Relaxed structures: In4As3Sb

The amount of Si in In4As3Sb was varied, by putting it in place of one As atom (site 2 of 2) in cells of 32 and 16 atoms. In each cell the atoms and the lattice relaxed.

In4As3Sb (Amm2), relaxed in PBE (VASP):
{"group": "Amm2", "cell": {"a": 4.457, "b": 8.921, "c": 12.605}, "sites": [["As", "2b", 0.5, 0, 0.9999], ["As", "4d", 0, 0.2491, 0.2501], ["In", "2a", 0, 0, 0.124], ["In", "2a", 0, 0, 0.6344], ["In", "4e", 0.5, 0.241, 0.8711], ["Sb", "2b", 0.5, 0, 0.4995]]}

In4As3Sb (Amm2), relaxed in r2SCAN+rVV10 (VASP):
{"group": "Amm2", "cell": {"a": 4.382, "b": 8.777, "c": 12.407}, "sites": [["As", "2b", 0.5, 0, 0.9998], ["As", "4d", 0, 0.2486, 0.25], ["In", "2a", 0, 0, 0.1239], ["In", "2a", 0, 0, 0.6349], ["In", "4e", 0.5, 0.2409, 0.8709], ["Sb", "2b", 0.5, 0, 0.4995]]}

Si substituting for As (site 2 of 2) in In4As3Sb (Amm2), 8.33% Si, spin-polarized, relaxed in PBE (VASP):
{"group": "Imm2", "cell": {"a": 8.874, "b": 17.774, "c": 12.661}, "sites": [["As", "2a", 0, 0, 0.9999], ["As", "4d", 0, 0.2508, 0.9986], ["As", "8e", 0.2475, 0.3744, 0.7496], ["As", "8e", 0.2478, 0.1246, 0.7498], ["In", "4c", 0.2313, 0.5, 0.1283], ["In", "4c", 0.2402, 0, 0.13], ["In", "4d", 0, 0.1238, 0.364], ["In", "4d", 0, 0.1254, 0.8773], ["In", "4d", 0, 0.3743, 0.3651], ["In", "4d", 0, 0.3787, 0.8794], ["In", "8e", 0.2391, 0.2502, 0.1286], ["Sb", "2a", 0, 0, 0.5029], ["Sb", "2b", 0, 0.5, 0.5003], ["Sb", "4d", 0, 0.2491, 0.5007], ["Si", "2b", 0, 0.5, 0.998]]}

Si substituting for As (site 2 of 2) in In4As3Sb (Amm2), 16.7% Si, relaxed in PBE (VASP):
16
Lattice="-8.8836 0 0 4.4418 -4.4427 6.2992 -4.4418 4.4427 6.2992" pbc="T T T"
Si -6.663 0 0.019
As -2.221 0 0.029
In -8.821 0 1.507
In -4.504 0 1.507
As -4.429 -2.19 3.153
As -0.013 -2.19 3.153
As -8.897 2.19 3.153
As -4.429 2.19 3.153
In -2.221 -2.392 4.699
In 2.221 -2.326 4.67
In -6.663 2.326 4.67
In -11.104 2.392 4.699
Sb -6.663 0 6.295
Sb -2.221 0 6.25
In -4.423 0 8.016
In -0.018 0 8.016

Si substituting for As (site 2 of 2) in In4As3Sb (Amm2), 16.7% Si, relaxed in r2SCAN+rVV10 (VASP):
16
Lattice="-8.7397 0 0 4.3698 -4.3754 6.1935 -4.3698 4.3754 6.1935" pbc="T T T"
Si -6.555 0 0.014
As -2.185 0 0.028
In -8.68 0 1.482
In -4.43 0 1.482
As -4.358 -2.152 3.099
As -0.012 -2.152 3.099
As -8.751 2.152 3.099
As -4.358 2.152 3.099
In -2.185 -2.353 4.618
In 2.185 -2.289 4.592
In -6.555 2.289 4.592
In -10.925 2.353 4.618
Sb -2.185 0 6.142
Sb -6.555 0 6.193
In -4.349 0 7.888
In -0.021 0 7.888
